Relaxed structures: Rb2NaHgF6

Films of Rb2NaHgF6 with (100) faces were cut to different thicknesses. Each has the bulk's composition, and bare surfaces. The in-plane lattice was held at the bulk's, and all atoms relaxed.

The (100) surface of Rb2NaHgF6 (I4/m), 6.1 Å film, relaxed in r2SCAN:
20
Lattice="9.0013 0 0 0 6.1269 0 0 0 18.7646" pbc="T T F"
F 0 1.364 6.662
F 4.501 5.145 6.867
Rb 2.313 0.131 7.829
Rb 6.688 0.131 7.829
Hg 0 3.028 7.852
F 2.112 3.143 7.872
F 6.89 3.143 7.872
Na 4.501 3.291 7.9
F 0 4.851 8.826
F 4.501 1.443 9.06
F 0 1.62 9.704
F 4.501 4.34 9.939
Hg 4.501 0.035 10.913
Rb 2.187 2.933 10.935
Rb 6.814 2.933 10.935
Na 0 5.899 10.865
F 2.389 6.047 10.892
F 6.612 6.047 10.892
F 0 4.045 11.897
F 4.501 1.699 12.102

The (100) surface of Rb2NaHgF6 (I4/m), 6.1 Å film, relaxed in PBEsol:
20
Lattice="9.0128 0 0 0 6.1402 0 0 0 18.7646" pbc="T T F"
F 0 1.354 6.69
F 4.506 5.133 6.86
Rb 2.334 0.131 7.773
Rb 6.679 0.131 7.773
Hg 0 3.03 7.869
F 2.103 3.137 7.876
F 6.91 3.137 7.876
Na 4.506 3.299 7.937
F 0 4.9 8.756
F 4.506 1.391 9.001
F 0 1.679 9.764
F 4.506 4.311 10.008
Na 0 5.911 10.827
Hg 4.506 0.04 10.896
F 2.404 6.073 10.889
F 6.609 6.073 10.889
Rb 2.172 2.939 10.992
Rb 6.84 2.939 10.992
F 0 4.077 11.904
F 4.506 1.716 12.074

The (100) surface of Rb2NaHgF6 (I4/m), 9.2 Å film, relaxed in r2SCAN:
30
Lattice="9.0013 0 0 0 6.1269 0 0 0 21.8344" pbc="T T F"
F 0 1.423 6.7
F 4.501 5.222 6.783
Hg 0 3.112 7.844
F 2.114 3.215 7.83
F 6.888 3.215 7.83
Na 4.501 3.311 7.752
Rb 2.334 0.168 7.895
Rb 6.667 0.168 7.895
F 0 4.903 8.876
F 4.501 1.556 9.151
F 4.501 4.514 9.644
F 0 1.821 9.735
Na 0 0 10.917
F 2.308 0 10.917
Hg 4.501 0 10.917
F 6.694 0 10.917
Rb 2.281 3.063 10.917
Rb 6.721 3.063 10.917
F 0 4.305 12.1
F 4.501 1.613 12.19
F 4.501 4.571 12.683
F 0 1.224 12.958
Rb 2.334 5.959 13.939
Rb 6.667 5.959 13.939
F 2.114 2.912 14.005
F 6.888 2.912 14.005
Hg 0 3.015 13.991
Na 4.501 2.816 14.082
F 4.501 0.905 15.051
F 0 4.704 15.135

The (100) surface of Rb2NaHgF6 (I4/m), 9.2 Å film, relaxed in PBEsol:
30
Lattice="9.0128 0 0 0 6.1402 0 0 0 21.8344" pbc="T T F"
F 0 1.399 6.715
F 4.506 5.222 6.786
Hg 0 3.1 7.841
F 2.107 3.202 7.815
F 6.906 3.202 7.815
Na 4.506 3.313 7.765
Rb 2.351 0.157 7.86
Rb 6.662 0.157 7.86
F 0 4.926 8.808
F 4.506 1.504 9.099
F 4.506 4.474 9.704
F 0 1.852 9.767
Na 0 0 10.917
F 2.326 0 10.917
Hg 4.506 0 10.917
F 6.687 0 10.917
Rb 2.269 3.07 10.917
Rb 6.744 3.07 10.917
F 4.506 1.667 12.13
F 0 4.288 12.068
F 4.506 4.636 12.735
F 0 1.214 13.026
F 2.107 2.938 14.019
F 6.906 2.938 14.019
Hg 0 3.04 13.993
Rb 2.351 5.984 13.974
Rb 6.662 5.984 13.974
Na 4.506 2.827 14.069
F 4.506 0.918 15.049
F 0 4.741 15.12

The (100) surface of Rb2NaHgF6 (I4/m), 12.3 Å film, relaxed in r2SCAN:
40
Lattice="9.0013 0 0 0 6.1269 0 0 0 24.9042" pbc="T T F"
F 0 1.497 6.662
F 4.501 5.321 6.808
Hg 0 3.18 7.815
F 2.117 3.288 7.812
F 6.884 3.288 7.812
Na 4.501 3.404 7.762
Rb 2.321 0.253 7.9
Rb 6.68 0.253 7.9
F 0 4.955 8.879
F 4.501 1.644 9.173
F 0 1.885 9.695
F 4.501 4.606 9.663
Na 0 0.041 10.863
F 2.286 0.071 10.9
Hg 4.501 0.103 10.911
F 6.715 0.071 10.9
Rb 2.252 3.133 10.953
Rb 6.749 3.133 10.953
F 4.501 1.713 12.181
F 0 4.427 12.244
F 0 1.35 12.723
F 4.501 4.763 12.66
Hg 0 2.96 13.994
F 2.215 2.992 14.004
Na 4.501 3.022 14.041
F 6.787 2.992 14.004
Rb 2.249 6.057 13.951
Rb 6.753 6.057 13.951
F 4.501 1.179 15.209
F 0 4.585 15.241
F 0 1.419 15.731
F 4.501 4.235 16.026
Rb 2.179 2.811 17.004
Rb 6.822 2.811 17.004
Na 0 5.787 17.142
F 2.384 5.902 17.092
F 6.618 5.902 17.092
Hg 4.501 6.01 17.089
F 0 3.869 18.097
F 4.501 1.566 18.242

The (100) surface of Rb2NaHgF6 (I4/m), 12.3 Å film, relaxed in PBEsol:
40
Lattice="9.0128 0 0 0 6.1402 0 0 0 24.9042" pbc="T T F"
F 0 1.466 6.684
F 4.506 5.309 6.8
Hg 0 3.164 7.816
F 2.109 3.268 7.792
F 6.904 3.268 7.792
Na 4.506 3.396 7.77
Rb 2.34 0.231 7.861
Rb 6.672 0.231 7.861
F 0 4.979 8.807
F 4.506 1.582 9.117
F 0 1.927 9.738
F 4.506 4.554 9.714
Na 0 0.038 10.855
F 2.301 0.063 10.883
Hg 4.506 0.091 10.901
F 6.711 0.063 10.883
Rb 2.244 3.129 10.957
Rb 6.769 3.129 10.957
F 4.506 1.749 12.122
F 0 4.392 12.205
F 4.506 4.818 12.699
F 0 1.321 12.782
Rb 2.263 6.082 13.947
Rb 6.75 6.082 13.947
Hg 0 2.979 14.003
F 2.205 3.007 14.021
Na 4.506 3.032 14.049
F 6.808 3.007 14.021
F 4.506 1.144 15.166
F 0 4.656 15.191
F 0 1.488 15.787
F 4.506 4.231 16.097
Rb 2.166 2.839 17.044
Rb 6.847 2.839 17.044
Na 0 5.814 17.135
F 2.398 5.942 17.112
F 6.615 5.942 17.112
Hg 4.506 6.047 17.088
F 0 3.901 18.105
F 4.506 1.604 18.22
